Relaxed structures: HfSi2C3

Films of HfSi2C3 with (100) faces were cut to different thicknesses. Each has the bulk's composition, and bare surfaces. Indices refer to the conventional cell of the ordered crystal (Imm2). The in-plane lattice was held at the bulk's, and all atoms relaxed.

HfSi2C3 (Imm2), relaxed in HSE06:
{"group": "Imm2", "cell": {"a": 3.206, "b": 9.866, "c": 4.552}, "sites": [["C", "2b", 0, 0.5, 0.9467], ["C", "4d", 0, 0.1846, 0.0226], ["Hf", "2a", 0, 0, 0.7538], ["Si", "4d", 0, 0.3287, 0.7522]]}

HfSi2C3 (Imm2), relaxed in r2SCAN+D3(BJ):
{"group": "Imm2", "cell": {"a": 3.196, "b": 9.839, "c": 4.541}, "sites": [["C", "2b", 0, 0.5, 0.0529], ["C", "4d", 0, 0.1845, 0.9777], ["Hf", "2a", 0, 0, 0.2456], ["Si", "4d", 0, 0.3289, 0.248]]}

The (100) surface of HfSi2C3 (Imm2), 4.8 Å film, relaxed in HSE06:
18
Lattice="4.5525 0 0 0 9.8677 0 0 0 16.1983" pbc="T T F"
Hf 3.507 4.934 6.317
C 2.553 0 6.49
C 2.299 3.236 6.547
C 2.299 6.632 6.547
Si 3.181 1.667 6.768
Si 3.181 8.2 6.768
Hf 1.059 0 8.099
C 4.497 1.875 8.099
Si 1.191 3.337 8.099
C 0.186 4.934 8.099
Si 1.191 6.53 8.099
C 4.497 7.993 8.099
Si 3.181 1.667 9.43
Si 3.181 8.2 9.43
C 2.553 0 9.708
C 2.299 3.236 9.651
C 2.299 6.632 9.651
Hf 3.507 4.934 9.881

The (100) surface of HfSi2C3 (Imm2), 4.8 Å film, relaxed in PBEsol:
18
Lattice="4.5353 0 0 0 9.8758 0 0 0 16.1983" pbc="T T F"
Hf 3.515 4.938 6.309
C 2.53 0 6.493
C 2.293 3.26 6.551
C 2.293 6.616 6.551
Si 3.166 1.67 6.77
Si 3.166 8.206 6.77
Hf 1.049 0 8.099
C 4.487 1.887 8.099
Si 1.186 3.348 8.099
C 0.165 4.938 8.099
Si 1.186 6.528 8.099
C 4.487 7.989 8.099
Si 3.166 1.67 9.429
Si 3.166 8.206 9.429
C 2.293 3.26 9.647
C 2.293 6.616 9.647
C 2.53 0 9.706
Hf 3.515 4.938 9.889

The (100) surface of HfSi2C3 (Imm2), 4.8 Å film, relaxed in r2SCAN:
18
Lattice="4.558 0 0 0 9.8637 0 0 0 16.1983" pbc="T T F"
Hf 3.52 4.932 6.31
C 2.548 0 6.486
C 2.303 3.242 6.55
C 2.303 6.621 6.55
Si 3.185 1.666 6.763
Si 3.185 8.197 6.763
Hf 1.061 0 8.099
C 4.504 1.877 8.099
Si 1.191 3.339 8.099
C 0.18 4.932 8.099
Si 1.191 6.524 8.099
C 4.504 7.987 8.099
Si 3.185 1.666 9.435
Si 3.185 8.197 9.435
C 2.303 3.242 9.648
C 2.303 6.621 9.648
C 2.548 0 9.713
Hf 3.52 4.932 9.888

The (100) surface of HfSi2C3 (Imm2), 4.8 Å film, relaxed in r2SCAN+D3(BJ):
18
Lattice="4.5398 0 0 0 9.8394 0 0 0 16.1983" pbc="T T F"
Hf 3.516 4.92 6.303
C 2.537 0 6.484
C 2.291 3.238 6.546
C 2.291 6.601 6.546
Si 3.173 1.664 6.762
Si 3.173 8.175 6.762
Hf 1.053 0 8.099
C 4.485 1.875 8.099
Si 1.188 3.334 8.099
C 0.174 4.92 8.099
Si 1.188 6.505 8.099
C 4.485 7.964 8.099
Si 3.173 1.664 9.437
Si 3.173 8.175 9.437
C 2.537 0 9.714
C 2.291 3.238 9.652
C 2.291 6.601 9.652
Hf 3.516 4.92 9.895

The (100) surface of HfSi2C3 (Imm2), 6.4 Å film, relaxed in HSE06:
24
Lattice="4.5525 0 0 0 9.8677 0 0 0 17.7974" pbc="T T F"
Hf 3.499 4.934 6.269
C 2.567 0 6.562
C 2.321 3.231 6.593
C 2.321 6.637 6.593
Si 3.188 1.663 6.868
Si 3.188 8.205 6.868
Si 1.138 3.3 8.04
C 0.193 4.934 8.013
Si 1.138 6.567 8.04
Hf 1.065 0 8.093
C 4.487 1.847 8.128
C 4.487 8.021 8.128
C 2.21 3.087 9.67
Hf 3.342 4.934 9.705
C 2.21 6.781 9.67
C 2.469 0 9.785
Si 3.414 1.634 9.757
Si 3.414 8.234 9.757
Si 0.912 3.271 10.929
Si 0.912 6.597 10.929
C 0.044 1.703 11.204
C 0.29 4.934 11.235
C 0.044 8.164 11.204
Hf 1.222 0 11.528

The (100) surface of HfSi2C3 (Imm2), 6.4 Å film, relaxed in PBEsol:
24
Lattice="4.5353 0 0 0 9.8758 0 0 0 17.7974" pbc="T T F"
Hf 3.514 4.938 6.276
C 2.544 0 6.547
C 2.314 3.254 6.594
C 2.314 6.622 6.594
Si 3.17 1.668 6.86
Si 3.17 8.208 6.86
C 0.182 4.938 8.036
Hf 1.055 0 8.083
C 4.473 1.849 8.126
Si 1.136 3.308 8.051
Si 1.136 6.568 8.051
C 4.473 8.027 8.126
Si 3.403 1.63 9.747
C 2.205 3.089 9.671
Hf 3.323 4.938 9.715
C 2.205 6.787 9.671
Si 3.403 8.246 9.747
C 2.45 0 9.762
Si 0.902 3.27 10.937
Si 0.902 6.606 10.937
C 0.046 1.684 11.203
C 0.046 8.192 11.203
C 0.276 4.938 11.251
Hf 1.247 0 11.521

The (100) surface of HfSi2C3 (Imm2), 6.4 Å film, relaxed in r2SCAN:
24
Lattice="4.558 0 0 0 9.8637 0 0 0 17.7974" pbc="T T F"
Hf 3.51 4.932 6.276
C 2.574 0 6.54
C 2.32 3.235 6.598
C 2.32 6.629 6.598
Si 3.197 1.664 6.852
Si 3.197 8.2 6.852
Si 1.136 3.301 8.045
C 0.184 4.932 8.028
Si 1.136 6.563 8.045
Hf 1.07 0 8.069
C 4.492 1.842 8.124
C 4.492 8.022 8.124
C 2.213 3.09 9.673
Hf 3.349 4.932 9.728
C 2.213 6.774 9.673
C 2.463 0 9.77
Si 3.415 1.631 9.753
Si 3.415 8.232 9.753
Si 0.918 3.268 10.946
Si 0.918 6.596 10.946
C 0.041 1.697 11.199
C 0.041 8.167 11.199
C 0.295 4.932 11.258
Hf 1.231 0 11.521

The (100) surface of HfSi2C3 (Imm2), 6.4 Å film, relaxed in r2SCAN+D3(BJ):
24
Lattice="4.5398 0 0 0 9.8394 0 0 0 17.7974" pbc="T T F"
Hf 3.506 4.92 6.277
C 2.566 0 6.532
C 2.307 3.231 6.595
C 2.307 6.609 6.595
Si 3.185 1.662 6.848
Si 3.185 8.177 6.848
Si 1.133 3.294 8.048
C 0.18 4.92 8.037
Si 1.133 6.546 8.048
Hf 1.063 0 8.062
C 4.472 1.839 8.125
C 4.472 8 8.125
Si 3.403 1.626 9.749
C 2.202 3.08 9.673
Hf 3.333 4.92 9.735
C 2.202 6.759 9.673
Si 3.403 8.214 9.749
C 2.45 0 9.761
Si 0.915 3.257 10.949
Si 0.915 6.582 10.949
C 0.037 1.689 11.203
C 0.037 8.15 11.203
C 0.296 4.92 11.266
Hf 1.236 0 11.521

The (100) surface of HfSi2C3 (Imm2), 8.0 Å film, relaxed in HSE06:
30
Lattice="4.5525 0 0 0 9.8677 0 0 0 19.3965" pbc="T T F"
Hf 3.492 4.934 6.284
C 2.658 0 6.504
C 2.314 3.231 6.612
C 2.314 6.637 6.612
Si 3.21 1.68 6.854
Si 3.21 8.188 6.854
Hf 1.055 0 7.953
C 0.196 4.934 8.023
C 4.49 1.849 8.149
Si 1.145 3.306 8.099
Si 1.145 6.562 8.099
C 4.49 8.019 8.149
C 2.411 0 9.698
Si 3.358 1.68 9.698
C 2.153 3.133 9.698
Hf 3.382 4.934 9.698
C 2.153 6.735 9.698
Si 3.358 8.188 9.698
C 4.49 1.849 11.248
C 4.49 8.019 11.248
Si 1.145 3.306 11.297
Si 1.145 6.562 11.297
Hf 1.055 0 11.443
C 0.196 4.934 11.373
Si 3.21 1.68 12.542
Si 3.21 8.188 12.542
C 2.314 3.231 12.784
C 2.314 6.637 12.784
C 2.658 0 12.893
Hf 3.492 4.934 13.112

The (100) surface of HfSi2C3 (Imm2), 8.0 Å film, relaxed in PBEsol:
30
Lattice="4.5353 0 0 0 9.8758 0 0 0 19.3965" pbc="T T F"
Hf 3.509 4.938 6.284
C 2.626 0 6.502
C 2.309 3.256 6.61
C 2.309 6.62 6.61
Si 3.19 1.685 6.85
Si 3.19 8.191 6.85
Hf 1.047 0 7.964
C 0.187 4.938 8.038
C 4.476 1.851 8.149
Si 1.143 3.312 8.102
Si 1.143 6.564 8.102
C 4.476 8.025 8.149
C 2.399 0 9.698
Si 3.348 1.675 9.698
C 2.15 3.134 9.698
Hf 3.357 4.938 9.698
C 2.15 6.742 9.698
Si 3.348 8.201 9.698
C 4.476 1.851 11.248
C 4.476 8.025 11.248
Si 1.143 3.312 11.294
Si 1.143 6.564 11.294
Hf 1.047 0 11.433
C 0.187 4.938 11.358
Si 3.19 1.685 12.546
Si 3.19 8.191 12.546
C 2.309 3.256 12.786
C 2.309 6.62 12.786
C 2.626 0 12.895
Hf 3.509 4.938 13.113

The (100) surface of HfSi2C3 (Imm2), 8.0 Å film, relaxed in r2SCAN:
30
Lattice="4.558 0 0 0 9.8637 0 0 0 19.3965" pbc="T T F"
Hf 3.506 4.932 6.28
C 2.653 0 6.493
C 2.317 3.236 6.612
C 2.317 6.628 6.612
Si 3.217 1.68 6.841
Si 3.217 8.184 6.841
Hf 1.06 0 7.953
C 0.191 4.932 8.026
C 4.494 1.845 8.146
Si 1.145 3.305 8.098
Si 1.145 6.558 8.098
C 4.494 8.018 8.146
C 2.412 0 9.698
Si 3.362 1.676 9.698
C 2.156 3.134 9.698
Hf 3.384 4.932 9.698
C 2.156 6.73 9.698
Si 3.362 8.187 9.698
C 4.494 1.845 11.25
Si 1.145 3.305 11.299
Si 1.145 6.558 11.299
C 4.494 8.018 11.25
Hf 1.06 0 11.444
C 0.191 4.932 11.371
Si 3.217 1.68 12.556
Si 3.217 8.184 12.556
C 2.317 3.236 12.784
C 2.317 6.628 12.784
C 2.653 0 12.904
Hf 3.506 4.932 13.117

The (100) surface of HfSi2C3 (Imm2), 8.0 Å film, relaxed in r2SCAN+D3(BJ):
30
Lattice="4.5398 0 0 0 9.8394 0 0 0 19.3965" pbc="T T F"
Hf 3.501 4.92 6.279
C 2.642 0 6.492
C 2.305 3.231 6.61
C 2.305 6.609 6.61
Si 3.204 1.677 6.841
Si 3.204 8.162 6.841
Hf 1.054 0 7.955
C 0.19 4.92 8.03
C 4.475 1.842 8.149
Si 1.142 3.298 8.1
Si 1.142 6.541 8.1
C 4.475 7.997 8.149
C 2.402 0 9.698
Si 3.349 1.672 9.698
C 2.148 3.125 9.698
Hf 3.37 4.92 9.698
C 2.148 6.714 9.698
Si 3.349 8.168 9.698
C 4.475 1.842 11.247
C 4.475 7.997 11.247
Si 1.142 3.298 11.296
Si 1.142 6.541 11.296
Hf 1.054 0 11.442
C 0.19 4.92 11.367
Si 3.204 1.677 12.555
Si 3.204 8.162 12.555
C 2.305 3.231 12.786
C 2.305 6.609 12.786
C 2.642 0 12.905
Hf 3.501 4.92 13.118

The (100) surface of HfSi2C3 (Imm2), 9.6 Å film, relaxed in HSE06:
36
Lattice="4.5525 0 0 0 9.8677 0 0 0 20.9956" pbc="T T F"
Hf 3.493 4.934 6.269
C 2.682 0 6.51
C 2.334 3.225 6.629
C 2.334 6.642 6.629
Si 3.23 1.676 6.875
Si 3.23 8.192 6.875
Hf 1.056 0 7.941
C 0.221 4.934 7.981
Si 1.147 3.299 8.1
Si 1.147 6.569 8.1
C 4.497 1.848 8.175
C 4.497 8.02 8.175
Hf 3.367 4.934 9.614
C 2.422 0 9.683
Si 3.356 1.675 9.744
C 2.147 3.129 9.714
C 2.147 6.738 9.714
Si 3.356 8.193 9.744
C 4.424 1.805 11.281
Si 1.079 3.259 11.252
C 0.146 4.934 11.313
Si 1.079 6.609 11.252
C 4.424 8.063 11.281
Hf 1.09 0 11.381
C 2.221 3.086 12.821
C 2.221 6.781 12.821
Si 3.424 1.635 12.895
Si 3.424 8.233 12.895
C 2.498 0 13.015
Hf 3.332 4.934 13.055
Si 0.954 3.258 14.12
Si 0.954 6.61 14.12
C 0.058 1.709 14.366
C 0.058 8.159 14.366
C 0.405 4.934 14.486
Hf 1.217 0 14.727

The (100) surface of HfSi2C3 (Imm2), 9.6 Å film, relaxed in PBEsol:
36
Lattice="4.5353 0 0 0 9.8758 0 0 0 20.9956" pbc="T T F"
Hf 3.507 4.938 6.273
C 2.654 0 6.508
C 2.327 3.248 6.629
C 2.327 6.627 6.629
Si 3.212 1.682 6.871
Si 3.212 8.194 6.871
Hf 1.046 0 7.948
C 0.213 4.938 7.999
Si 1.145 3.305 8.106
Si 1.145 6.57 8.106
C 4.483 1.848 8.178
C 4.483 8.028 8.178
Hf 3.347 4.938 9.621
C 2.406 0 9.681
Si 3.344 1.672 9.741
C 2.145 3.134 9.716
C 2.145 6.742 9.716
Si 3.344 8.204 9.741
C 4.413 1.804 11.279
Si 1.076 3.266 11.254
C 0.139 4.938 11.315
Si 1.076 6.61 11.254
C 4.413 8.072 11.279
Hf 1.079 0 11.375
C 2.215 3.09 12.818
C 2.215 6.786 12.818
Si 3.413 1.633 12.889
Si 3.413 8.243 12.889
C 2.481 0 12.997
Hf 3.313 4.938 13.048
Si 0.945 3.256 14.125
Si 0.945 6.619 14.125
C 0.06 1.689 14.366
C 0.06 8.186 14.366
C 0.387 4.938 14.487
Hf 1.24 0 14.722

The (100) surface of HfSi2C3 (Imm2), 9.6 Å film, relaxed in r2SCAN:
36
Lattice="4.558 0 0 0 9.8637 0 0 0 20.9956" pbc="T T F"
Hf 3.507 4.932 6.267
C 2.679 0 6.496
C 2.335 3.23 6.63
C 2.335 6.633 6.63
Si 3.237 1.676 6.859
Si 3.237 8.187 6.859
Hf 1.061 0 7.935
C 0.216 4.932 7.988
Si 1.147 3.299 8.099
Si 1.147 6.565 8.099
C 4.502 1.844 8.17
C 4.502 8.02 8.17
Hf 3.37 4.932 9.621
C 2.422 0 9.679
Si 3.36 1.672 9.741
C 2.151 3.13 9.715
C 2.151 6.734 9.715
Si 3.36 8.192 9.741
C 4.43 1.802 11.281
Si 1.081 3.26 11.255
C 0.143 4.932 11.317
Si 1.081 6.604 11.255
C 4.43 8.062 11.281
Hf 1.091 0 11.374
C 2.223 3.088 12.826
C 2.223 6.775 12.826
Si 3.426 1.633 12.896
Si 3.426 8.23 12.896
C 2.495 0 13.008
Hf 3.34 4.932 13.06
Si 0.958 3.255 14.137
Si 0.958 6.608 14.137
C 0.057 1.702 14.366
C 0.057 8.162 14.366
C 0.4 4.932 14.5
Hf 1.228 0 14.728

The (100) surface of HfSi2C3 (Imm2), 9.6 Å film, relaxed in r2SCAN+D3(BJ):
36
Lattice="4.5398 0 0 0 9.8394 0 0 0 20.9956" pbc="T T F"
Hf 3.502 4.92 6.27
C 2.67 0 6.495
C 2.323 3.225 6.63
C 2.323 6.614 6.63
Si 3.224 1.675 6.861
Si 3.224 8.165 6.861
Hf 1.054 0 7.936
C 0.214 4.92 7.997
Si 1.143 3.292 8.105
Si 1.143 6.548 8.105
C 4.482 1.841 8.175
C 4.482 7.998 8.175
Hf 3.356 4.92 9.628
C 2.413 0 9.675
Si 3.347 1.667 9.741
C 2.142 3.121 9.717
C 2.142 6.718 9.717
Si 3.347 8.172 9.741
C 4.412 1.798 11.279
Si 1.077 3.252 11.255
C 0.143 4.92 11.32
Si 1.077 6.587 11.255
C 4.412 8.041 11.279
Hf 1.086 0 11.368
C 2.213 3.079 12.821
C 2.213 6.761 12.821
Si 3.413 1.628 12.891
Si 3.413 8.211 12.891
C 2.484 0 12.999
Hf 3.324 4.92 13.06
Si 0.954 3.245 14.135
Si 0.954 6.594 14.135
C 0.053 1.694 14.366
C 0.053 8.145 14.366
C 0.4 4.92 14.501
Hf 1.232 0 14.725
